Relaxed structures: Nb5Ir

In Nb5Ir, a fraction x of the Ir atoms was replaced by Co. Every composition used one cell of 12 atoms with 2 of these sites, and the atoms and the lattice relaxed.

Nb5Ir (P2/m), relaxed in r2SCAN (our DFT code):
{"group": "P2/m", "cell": {"a": 4.59, "b": 3.277, "c": 7.241, "beta": 108.43}, "sites": [["Ir", "1e", 0.5, 0.5, 0], ["Nb", "1a", 0, 0, 0], ["Nb", "2m", 0.3358, 0, 0.6716], ["Nb", "2n", 0.1641, 0.5, 0.3285]]}

Nb5Ir (P2/m), relaxed in PBEsol (our DFT code):
{"group": "P2/m", "cell": {"a": 4.554, "b": 3.253, "c": 7.178, "beta": 108.45}, "sites": [["Ir", "1e", 0.5, 0.5, 0], ["Nb", "1a", 0, 0, 0], ["Nb", "2m", 0.3355, 0, 0.671], ["Nb", "2n", 0.164, 0.5, 0.3282]]}

Nb5Ir (P2/m), relaxed in rMS-RPBEl (VASP):
{"group": "P2/m", "cell": {"a": 4.575, "b": 3.27, "c": 7.213, "beta": 108.45}, "sites": [["Ir", "1e", 0.5, 0.5, 0], ["Nb", "1a", 0, 0, 0], ["Nb", "2m", 0.3359, 0, 0.6719], ["Nb", "2n", 0.1641, 0.5, 0.3284]]}

Nb5Ir (P2/m), relaxed in HSE06 (our DFT code):
{"group": "P2/m", "cell": {"a": 4.571, "b": 3.249, "c": 7.237, "beta": 108.37}, "sites": [["Ir", "1e", 0.5, 0.5, 0], ["Nb", "1a", 0, 0, 0], ["Nb", "2m", 0.3357, 0, 0.6713], ["Nb", "2n", 0.1642, 0.5, 0.3285]]}

Nb5Ir (P2/m), relaxed in HSE12s (our DFT code):
{"group": "P2/m", "cell": {"a": 4.567, "b": 3.245, "c": 7.235, "beta": 108.36}, "sites": [["Ir", "1e", 0.5, 0.5, 0], ["Nb", "1a", 0, 0, 0], ["Nb", "2m", 0.3359, 0, 0.6717], ["Nb", "2n", 0.1642, 0.5, 0.3285]]}

Nb10CoIr (C2/m), relaxed in PBEsol (our DFT code):
{"group": "C2/m", "cell": {"a": 9.063, "b": 6.48, "c": 7.126, "beta": 108.48}, "sites": [["Co", "2a", 0, 0, 0], ["Ir", "2b", 0, 0.5, 0], ["Nb", "4e", 0.25, 0.25, 0], ["Nb", "4i", 0.1678, 0, 0.6723], ["Nb", "4i", 0.1686, 0.5, 0.6726], ["Nb", "8j", 0.0813, 0.248, 0.3253]]}

Nb10CoIr (C2/m), relaxed in rMS-RPBEl (VASP):
{"group": "C2/m", "cell": {"a": 9.114, "b": 6.516, "c": 7.167, "beta": 108.49}, "sites": [["Co", "2a", 0, 0, 0], ["Ir", "2b", 0, 0.5, 0], ["Nb", "4e", 0.25, 0.25, 0], ["Nb", "4i", 0.1679, 0, 0.6721], ["Nb", "4i", 0.1685, 0.5, 0.6726], ["Nb", "8j", 0.0812, 0.2484, 0.3247]]}

Nb10CoIr (C2/m), relaxed in HSE06 (our DFT code):
{"group": "C2/m", "cell": {"a": 9.095, "b": 6.47, "c": 7.199, "beta": 108.38}, "sites": [["Co", "2a", 0, 0, 0], ["Ir", "2b", 0, 0.5, 0], ["Nb", "4e", 0.25, 0.25, 0], ["Nb", "4i", 0.1678, 0, 0.6728], ["Nb", "4i", 0.169, 0.5, 0.6735], ["Nb", "8j", 0.0813, 0.2487, 0.3253]]}

Nb10CoIr (C2/m), relaxed in HSE12s (our DFT code):
{"group": "C2/m", "cell": {"a": 9.1, "b": 6.455, "c": 7.222, "beta": 108.39}, "sites": [["Co", "2a", 0, 0, 0], ["Ir", "2b", 0, 0.5, 0], ["Nb", "4e", 0.25, 0.25, 0], ["Nb", "4i", 0.168, 0, 0.6743], ["Nb", "4i", 0.1697, 0.5, 0.675], ["Nb", "8j", 0.0819, 0.2499, 0.3274]]}

Nb5Co (P2/m), relaxed in HSE06 (our DFT code):
{"group": "P2/m", "cell": {"a": 4.524, "b": 3.231, "c": 7.124, "beta": 108.48}, "sites": [["Co", "1e", 0.5, 0.5, 0], ["Nb", "1a", 0, 0, 0], ["Nb", "2m", 0.3405, 0, 0.68], ["Nb", "2n", 0.1626, 0.5, 0.3258]]}
